Relaxed structures: SrFe2As2

Films of SrFe2As2 with (101) faces were cut to different thicknesses. Each has the bulk's composition, and bare surfaces. The in-plane lattice was held at the bulk's, and all atoms relaxed.

The (101) surface of SrFe2As2 (I4/mmm), 11.1 Å film, relaxed in PBEsol (VASP) (doubtful):
15
Lattice="3.9287 0 0 -1.9644 5.965 0 0 0 23.0458" pbc="T T F"
As 0 4.972 6.462
Fe 1.964 4.057 7.057
Sr 0 1.27 7.643
Fe 0 4.584 8.747
As 1.964 3.443 9.195
As 1.964 0.382 10.194
Fe 1.964 5.245 10.601
Sr 0 2.588 11.523
Fe 0 5.896 12.444
As 1.964 4.793 12.851
As 1.964 1.732 13.851
Fe 0 0.591 14.299
Sr 0 3.905 15.403
Fe 1.964 1.118 15.989
As 0 0.204 16.584
